Relaxed structures: Sr2RuFeO6

In Sr2RuFeO6, every O atom was replaced by S or Se. Each began in the structure of Sr2RuFeO6, and the atoms and the lattice relaxed within its symmetry.

Sr2RuFeO6 (C2/m), spin-polarized, relaxed in PBEsol:
{"group": "C2/m", "cell": {"a": 9.443, "b": 5.455, "c": 5.496, "beta": 125.59}, "sites": [["Fe", "2a", 0, 0, 0], ["O", "4i", 0.2469, 0, 0.2852], ["O", "8j", 0.0194, 0.2476, 0.7723], ["Ru", "2d", 0, 0.5, 0.5], ["Sr", "4i", 0.2498, 0.5, 0.2492]]}
